Relaxed structures: Ta3VRh4

In Ta3VRh4, every V atom was replaced by Ti, Mn or Nb. Each began in the structure of Ta3VRh4, and the atoms and the lattice relaxed within its symmetry.

Ta3VRh4 (I4/mmm), relaxed in LDA (GPAW):
{"group": "I4/mmm", "cell": {"a": 5.57, "c": 7.513}, "sites": [["Rh", "8f", 0.25, 0.25, 0.25], ["Ta", "2a", 0, 0, 0], ["Ta", "4c", 0, 0.5, 0], ["V", "2b", 0, 0, 0.5]]}

Ta3VRh4 (I4/mmm), relaxed in MS1 (VASP):
{"group": "I4/mmm", "cell": {"a": 5.622, "c": 7.574}, "sites": [["Rh", "8f", 0.25, 0.25, 0.25], ["Ta", "2a", 0, 0, 0], ["Ta", "4c", 0, 0.5, 0], ["V", "2b", 0, 0, 0.5]]}

Ta3VRh4 (I4/mmm), relaxed in HSE12s (our DFT code):
{"group": "I4/mmm", "cell": {"a": 5.637, "c": 7.525}, "sites": [["Rh", "8f", 0.25, 0.25, 0.25], ["Ta", "2a", 0, 0, 0], ["Ta", "4c", 0, 0.5, 0], ["V", "2b", 0, 0, 0.5]]}

Ta3TiRh4 (I4/mmm), relaxed in PBEsol (our DFT code):
{"group": "I4/mmm", "cell": {"a": 5.696, "c": 7.481}, "sites": [["Rh", "8f", 0.25, 0.25, 0.25], ["Ta", "2a", 0, 0, 0], ["Ta", "4c", 0, 0.5, 0], ["Ti", "2b", 0, 0, 0.5]]}

Ta3TiRh4 (I4/mmm), relaxed in MS1 (VASP):
{"group": "I4/mmm", "cell": {"a": 5.709, "c": 7.501}, "sites": [["Rh", "8f", 0.25, 0.25, 0.25], ["Ta", "2a", 0, 0, 0], ["Ta", "4c", 0, 0.5, 0], ["Ti", "2b", 0, 0, 0.5]]}

Ta3TiRh4 (I4/mmm), relaxed in HSE06 (our DFT code):
{"group": "I4/mmm", "cell": {"a": 5.719, "c": 7.487}, "sites": [["Rh", "8f", 0.25, 0.25, 0.25], ["Ta", "2a", 0, 0, 0], ["Ta", "4c", 0, 0.5, 0], ["Ti", "2b", 0, 0, 0.5]]}

Ta3TiRh4 (I4/mmm), relaxed in HSE12s (our DFT code):
{"group": "I4/mmm", "cell": {"a": 5.707, "c": 7.476}, "sites": [["Rh", "8f", 0.25, 0.25, 0.25], ["Ta", "2a", 0, 0, 0], ["Ta", "4c", 0, 0.5, 0], ["Ti", "2b", 0, 0, 0.5]]}

Ta3MnRh4 (I4/mmm), spin-polarized, relaxed in PBEsol (our DFT code):
{"group": "I4/mmm", "cell": {"a": 5.603, "c": 7.508}, "sites": [["Mn", "2b", 0, 0, 0.5], ["Rh", "8f", 0.25, 0.25, 0.25], ["Ta", "2a", 0, 0, 0], ["Ta", "4c", 0, 0.5, 0]]}

Ta3MnRh4 (I4/mmm), spin-polarized, relaxed in MS1 (VASP):
{"group": "I4/mmm", "cell": {"a": 5.678, "c": 7.444}, "sites": [["Mn", "2b", 0, 0, 0.5], ["Rh", "8f", 0.25, 0.25, 0.25], ["Ta", "2a", 0, 0, 0], ["Ta", "4c", 0, 0.5, 0]]}

Ta3MnRh4 (I4/mmm), spin-polarized, relaxed in HSE06 (our DFT code):
{"group": "I4/mmm", "cell": {"a": 5.756, "c": 7.368}, "sites": [["Mn", "2b", 0, 0, 0.5], ["Rh", "8f", 0.25, 0.25, 0.25], ["Ta", "2a", 0, 0, 0], ["Ta", "4c", 0, 0.5, 0]]}

Ta3MnRh4 (I4/mmm), spin-polarized, relaxed in HSE12s (our DFT code):
{"group": "I4/mmm", "cell": {"a": 5.767, "c": 7.339}, "sites": [["Mn", "2b", 0, 0, 0.5], ["Rh", "8f", 0.25, 0.25, 0.25], ["Ta", "2a", 0, 0, 0], ["Ta", "4c", 0, 0.5, 0]]}

Ta3NbRh4 (I4/mmm), relaxed in PBEsol (our DFT code):
{"group": "I4/mmm", "cell": {"a": 5.672, "c": 7.639}, "sites": [["Nb", "2b", 0, 0, 0.5], ["Rh", "8f", 0.25, 0.25, 0.25], ["Ta", "2a", 0, 0, 0], ["Ta", "4c", 0, 0.5, 0]]}

Ta3NbRh4 (I4/mmm), relaxed in LDA (GPAW):
{"group": "I4/mmm", "cell": {"a": 5.628, "c": 7.6}, "sites": [["Nb", "2b", 0, 0, 0.5], ["Rh", "8f", 0.25, 0.25, 0.25], ["Ta", "2a", 0, 0, 0], ["Ta", "4c", 0, 0.5, 0]]}

Ta3NbRh4 (I4/mmm), relaxed in MS1 (VASP):
{"group": "I4/mmm", "cell": {"a": 5.677, "c": 7.666}, "sites": [["Nb", "2b", 0, 0, 0.5], ["Rh", "8f", 0.25, 0.25, 0.25], ["Ta", "2a", 0, 0, 0], ["Ta", "4c", 0, 0.5, 0]]}

Ta3NbRh4 (I4/mmm), relaxed in HSE06 (our DFT code):
{"group": "I4/mmm", "cell": {"a": 5.692, "c": 7.645}, "sites": [["Nb", "2b", 0, 0, 0.5], ["Rh", "8f", 0.25, 0.25, 0.25], ["Ta", "2a", 0, 0, 0], ["Ta", "4c", 0, 0.5, 0]]}

Ta3NbRh4 (I4/mmm), relaxed in HSE12s (our DFT code):
{"group": "I4/mmm", "cell": {"a": 5.682, "c": 7.629}, "sites": [["Nb", "2b", 0, 0, 0.5], ["Rh", "8f", 0.25, 0.25, 0.25], ["Ta", "2a", 0, 0, 0], ["Ta", "4c", 0, 0.5, 0]]}
